Relaxed structures: MgTiNi2Sb2

In MgTiNi2Sb2, one Ni atom in 8 was replaced by Co or Cu. All runs used one cell of 24 atoms, in which the atoms and the lattice relaxed.

MgTiNi2Sb2 (I-42d), relaxed in r2SCAN+rVV10:
{"group": "I-42d", "cell": {"a": 5.933, "c": 11.893}, "sites": [["Mg", "4a", 0, 0, 0], ["Ni", "8d", 0.2315, 0.25, 0.625], ["Sb", "8c", 0, 0, 0.2467], ["Ti", "4b", 0, 0, 0.5]]}

Co substituting for Ni in MgTiNi2Sb2 (I-42d), 1 in 8, relaxed in r2SCAN:
24
Lattice="-2.9654 2.9755 5.9423 2.988 -2.9783 5.955 5.9619 5.9622 0.0098" pbc="T T T"
Sb 0.002 0.007 2.937
Ti 2.952 0.021 3.016
Mg 0.014 2.964 2.987
Sb 2.971 2.972 3.029
Mg 5.964 2.987 2.981
Ti 2.99 5.959 2.978
Co 1.501 1.332 4.463
Ni 4.472 4.576 4.454
Ti 0.045 0.022 5.906
Sb 0.029 2.968 5.918
Mg 2.982 2.968 5.945
Sb 5.967 2.99 5.926
Ti 0.017 5.953 5.949
Sb 2.994 0.005 5.999
Sb 2.998 5.962 5.99
Ni -1.379 1.493 7.429
Ni 4.592 1.495 7.447
Ni 1.403 4.48 7.436
Ni 7.363 4.468 7.445
Sb 0.018 0.005 8.948
Sb 2.99 2.98 8.896
Ni 1.519 1.591 10.423
Ni 4.49 4.364 10.415
Mg 0.029 -0.001 11.89

Co substituting for Ni in MgTiNi2Sb2 (I-42d), 1 in 8, relaxed in PBEsol (doubtful: it relaxed to a cell whose proportions differ from the given one's by over 8%):
24
Lattice="-2.9499 2.9593 5.9138 2.9715 -2.9623 5.926 5.9316 5.9317 0.0092" pbc="T T T"
Sb 0.002 0.007 2.925
Ti 2.938 0.02 2.998
Mg 0.014 2.949 2.971
Sb 2.955 2.957 3.013
Mg 5.932 2.973 2.966
Ti 2.974 5.928 2.964
Co 1.493 1.333 4.441
Ni 4.449 4.549 4.434
Ti 0.042 0.021 5.88
Sb 0.03 2.952 5.891
Mg 2.967 2.953 5.917
Sb 5.936 2.975 5.899
Ti 0.017 5.922 5.921
Sb 2.978 0.005 5.968
Sb 2.983 5.93 5.958
Ni -1.375 1.484 7.393
Ni 4.564 1.488 7.41
Ni 7.328 4.446 7.408
Ni 1.399 4.456 7.401
Sb 0.018 0.005 8.903
Sb 2.975 2.964 8.855
Ni 1.51 1.578 10.372
Ni 4.467 4.346 10.364
Mg 0.028 -0.001 11.833

Co substituting for Ni in MgTiNi2Sb2 (I-42d), 1 in 8, relaxed in r2SCAN+rVV10:
24
Lattice="-2.9549 2.966 5.9223 2.9791 -2.9686 5.9357 5.9441 5.9446 0.0107" pbc="T T T"
Sb 0.002 0.008 2.927
Ti 2.944 0.02 3.004
Mg 0.015 2.955 2.976
Sb 2.962 2.964 3.021
Mg 5.946 2.979 2.972
Ti 2.981 5.941 2.969
Co 1.497 1.331 4.448
Ni 4.459 4.561 4.441
Ti 0.045 0.021 5.887
Sb 0.031 2.96 5.898
Mg 2.974 2.959 5.926
Sb 5.95 2.982 5.907
Ti 0.019 5.934 5.929
Sb 2.986 0.006 5.981
Sb 2.991 5.944 5.972
Ni -1.375 1.488 7.404
Ni 4.577 1.491 7.423
Ni 1.402 4.466 7.412
Ni 7.343 4.455 7.421
Sb 0.02 0.006 8.919
Sb 2.983 2.972 8.866
Ni 1.516 1.584 10.389
Ni 4.478 4.352 10.381
Mg 0.031 -0.001 11.851

Cu substituting for Ni in MgTiNi2Sb2 (I-42d), 1 in 8, relaxed in r2SCAN:
24
Lattice="-2.9926 2.9872 5.9837 2.9759 -2.9879 5.9757 5.9679 5.9745 -0.0087" pbc="T T T"
Sb 5.959 5.955 2.936
Sb 3.003 3.005 3.002
Cu 1.485 1.444 4.482
Ni 4.473 4.588 4.485
Sb 5.967 2.978 5.936
Sb 2.983 -0.018 6.016
Sb -0.034 3.003 5.955
Mg 3.006 3.02 6.002
Ti 5.93 5.942 6.008
Sb 2.969 5.974 6.011
Ni -1.391 1.48 7.476
Ni 4.571 1.492 7.463
Ni 1.373 4.472 7.47
Ni 7.34 4.473 7.473
Mg 2.944 0.033 8.94
Ti 0.017 2.956 8.939
Sb 2.977 2.989 8.932
Ti 5.951 2.989 8.959
Mg 2.978 5.966 8.967
Sb 5.95 5.964 9.005
Ni 1.475 1.601 10.457
Ni 4.462 4.37 10.459
Ti 2.972 2.991 11.948
Mg 5.942 5.965 11.948

Cu substituting for Ni in MgTiNi2Sb2 (I-42d), 1 in 8, relaxed in PBEsol (doubtful: it relaxed to a cell whose proportions differ from the given one's by over 8%):
24
Lattice="-2.9748 2.9706 5.9547 2.9608 -2.9718 5.9483 5.9347 5.9415 -0.0076" pbc="T T T"
Sb 5.926 5.922 2.925
Sb 2.987 2.989 2.985
Cu 1.478 1.437 4.462
Ni 4.449 4.558 4.464
Sb -0.033 2.987 5.931
Sb 5.935 2.962 5.911
Sb 2.967 -0.018 5.987
Mg 2.988 3.001 5.973
Sb 2.954 5.942 5.98
Ti 5.9 5.91 5.979
Ni -1.388 1.472 7.44
Ni 4.543 1.483 7.429
Ni 1.372 4.448 7.435
Ni 7.307 4.448 7.439
Mg 2.931 0.03 8.9
Ti 0.017 2.941 8.899
Sb 2.962 2.973 8.893
Ti 5.921 2.973 8.917
Mg 2.964 5.932 8.925
Sb 5.919 5.931 8.961
Ni 1.469 1.587 10.409
Ni 4.439 4.35 10.41
Ti 2.958 2.974 11.892
Mg 5.911 5.932 11.892

Cu substituting for Ni in MgTiNi2Sb2 (I-42d), 1 in 8, relaxed in r2SCAN+rVV10:
24
Lattice="-2.9832 2.978 5.9635 2.9669 -2.9785 5.9556 5.9482 5.9546 -0.0084" pbc="T T T"
Sb 5.939 5.936 2.926
Sb 2.993 2.995 2.992
Cu 1.48 1.441 4.467
Ni 4.459 4.57 4.47
Sb -0.034 2.993 5.934
Sb 5.948 2.968 5.915
Sb 2.973 -0.018 5.996
Mg 2.995 3.009 5.981
Ti 5.912 5.923 5.987
Sb 2.959 5.955 5.991
Ni 4.554 1.487 7.438
Ni 1.371 4.458 7.445
Ni 7.319 4.458 7.448
Ni -1.39 1.476 7.451
Mg 2.935 0.032 8.91
Ti 0.016 2.948 8.91
Sb 2.967 2.98 8.902
Ti 5.932 2.979 8.929
Mg 2.968 5.946 8.937
Sb 5.931 5.944 8.975
Ni 1.471 1.593 10.423
Ni 4.447 4.358 10.424
Ti 2.962 2.981 11.908
Mg 5.923 5.946 11.908
